Relaxed structures: TiPS3

Sheets with different numbers of (0001) layers were taken from layered TiPS3, stacked as in the bulk. Each sheet stands free in vacuum, and its atoms and in-plane lattice relaxed.

A sheet of TiPS3 (R-3), 1 layer, spin-polarized, relaxed in PBE+D3(BJ):
10
Lattice="5.8648 0 0 -2.9324 5.0791 0 0 0 16.139" pbc="T T F"
S -0.926 1.693 6.482
S 1.929 3.43 6.482
S -1.003 5.035 6.482
P 2.932 1.693 6.966
Ti 0 0 8.069
Ti 0 3.386 8.069
P 2.932 1.693 9.173
S 0.926 1.693 9.657
S -1.929 3.43 9.657
S 1.003 5.035 9.657

A sheet of TiPS3 (R-3), 2 layers, spin-polarized, relaxed in PBE+D3(BJ):
20
Lattice="5.8659 0 0 -2.9329 5.08 0 0 0 22.2448" pbc="T T F"
S -0.936 1.693 6.472
S 1.935 3.423 6.472
S -0.999 5.044 6.472
P 2.933 1.693 6.975
Ti 0 0 8.063
Ti 0 3.387 8.063
P 2.933 1.693 9.183
S 0.912 1.695 9.629
S -1.921 3.443 9.629
S 1.009 5.022 9.629
S -1.009 1.752 12.616
S 1.921 3.331 12.616
S -0.912 5.078 12.616
P 0 0 13.062
Ti 2.933 1.693 14.182
Ti 0 3.387 14.182
P 0 0 15.27
S 3.869 0 15.773
S 0.999 1.729 15.773
S -1.935 3.35 15.773

A sheet of TiPS3 (R-3), 3 layers, spin-polarized, relaxed in PBE+D3(BJ):
30
Lattice="5.867 0 0 -2.9335 5.081 0 0 0 28.3507" pbc="T T F"
S -0.936 1.693 6.471
S 1.935 3.424 6.471
S -0.999 5.045 6.471
P 2.934 1.694 6.974
Ti 0 0 8.062
Ti 0 3.387 8.061
P 2.934 1.694 9.182
S 0.912 1.695 9.627
S -1.921 3.444 9.627
S 1.009 5.023 9.627
S -1.004 1.743 12.604
S 1.926 3.34 12.604
S -0.922 5.079 12.604
P 0 0 13.071
Ti 2.934 1.694 14.175
Ti 0 3.387 14.175
P 0 0 15.28
S 3.855 0.002 15.746
S 1.008 1.741 15.746
S 3.938 3.338 15.746
S 1.924 0.058 18.724
S 4.855 1.637 18.724
S 2.022 3.386 18.724
P 0 3.387 19.168
Ti 0 0 20.289
Ti 2.934 1.694 20.289
P 0 3.387 21.377
S 3.932 0.036 21.88
S 0.998 1.657 21.88
S 3.87 3.388 21.88
